Orthorhombic RuCo4Si5 from first principles

RuCo4Si5 was derived from RuCo4Al5 (Cmmm; itself made from CoAl by substitution) by replacing Al by Si.

How was it computed?
VASP relaxed the cell in PBEsol, with PBE PAW potentials (Si, Co, Ru_pv), a 450 eV cutoff, Gaussian smearing of 0.1 eV. That geometry also served for r2SCAN (VASP) and MS-B86bl (VASP). A copy was also relaxed with the machine-learned potential PET-OMat-S.

Computing times, on virtual CPUs of a shared Intel Xeon server
Method | k-points | One run
PBEsol (VASP) | 10×7×7 | not given
r2SCAN (VASP) | 10×7×7 | not given
MS-B86bl (VASP) | 10×7×7 | not given
PET-OMat-S | n/a | under 1 s on 1 CPU
PBEsol+DMFT (w2dynamics) | 12×10×10 | 12 min on 16 CPUs
One run is the wall time to compute the 10-atom cell from scratch, at fixed geometry with those k-points, plus any analysis of its bands, orbitals and charges, which differs between methods. DMFT's k-points and times are for primitive cells, which can have fewer atoms, and one run covers its bands and all the iterations of its loop.

MS-B86bl is a meta-GGA “made simple”, meant for molecules on metals. The density of states is a broadened average over interpolated bands, and can be 20% or more from the value at the Fermi level itself. The spins were started parallel, and another order may lie lower.

Where are the atoms?
The crystal is orthorhombic, Cmmm (No. 65), with a = 3.896 Å, b = 19.303 Å, c = 2.892 Å. Its sites are Si 4i (0, 0.2995, 0), 4i (0, 0.1062, 0), 2b (0, 1/2, 0); Co 4j (0, 0.3975, 1/2), 4j (0, 0.2020, 1/2); Ru 2d (0, 0, 1/2).

What does the calculation predict?
Property | Method and value
Formation energy (eV/atom) | PBEsol gives −0.540, PET-OMat-S gives −0.421
Spin moment per atom (μB) | PBEsol gives 0.17, r2SCAN gives 0.35, MS-B86bl gives 0.33
Volume per atom (Å³) | PBEsol gives 10.87, PET-OMat-S gives 11.25
Bulk modulus (GPa) | PET-OMat-S gives 205
Density of states within 0.4 eV of E_F (states/eV per atom) | PBEsol gives 0.62, r2SCAN gives 0.33, MS-B86bl gives 0.36

It has no band gap in PBEsol, and the states at the Fermi level are mainly Co d. Dynamical mean-field theory (PBEsol+DMFT in w2dynamics; U = 7.3 eV and J = 0.88 eV on Co d; U = 4.7 eV and J = 0.62 eV on Ru d) describes the paramagnet at 600 K. Such results depend on U and J. The paramagnet is a Fermi liquid. It has a mass enhancement of 1.4 and no large unscreened d moment.

What is known of its stability?
At 0 K, PET-OMat-S finds no imaginary vibration in a supercell of 80 atoms.